Relaxed structures: SrSc2FeO6

In SrSc2FeO6, every Sr atom was replaced by Ca or Ba. Each began in the structure of SrSc2FeO6, and the atoms and the lattice relaxed within its symmetry.

SrSc2FeO6 (R-3), spin-polarized, relaxed in HSE06 (VASP):
{"group": "R-3", "cell": {"a": 5.62, "c": 13.688}, "sites": [["Fe", "3a", 0, 0, 0], ["O", "18f", 0.0329, 0.2838, 0.916], ["Sc", "6c", 0, 0, 0.2004], ["Sr", "3b", 0, 0, 0.5]]}

SrSc2FeO6 (R-3), spin-polarized, relaxed in PBEsol (VASP):
{"group": "R-3", "cell": {"a": 5.606, "c": 13.584}, "sites": [["Fe", "3a", 0, 0, 0], ["O", "18f", 0.0331, 0.285, 0.9163], ["Sc", "6c", 0, 0, 0.2006], ["Sr", "3b", 0, 0, 0.5]]}

CaSc2FeO6 (R-3), spin-polarized, relaxed in HSE06 (VASP):
{"group": "R-3", "cell": {"a": 5.5, "c": 13.439}, "sites": [["Ca", "3b", 0, 0, 0.5], ["Fe", "3a", 0, 0, 0], ["O", "18f", 0.008, 0.2782, 0.9147], ["Sc", "6c", 0, 0, 0.2046]]}

BaSc2FeO6 (R-3), spin-polarized, unstable to distortion according to a learned potential, relaxed in HSE06 (VASP):
{"group": "R-3", "cell": {"a": 5.721, "c": 13.956}, "sites": [["Ba", "3b", 0, 0, 0.5], ["Fe", "3a", 0, 0, 0], ["O", "18f", 0.0437, 0.4408, 0.5842], ["Sc", "6c", 0, 0, 0.197]]}
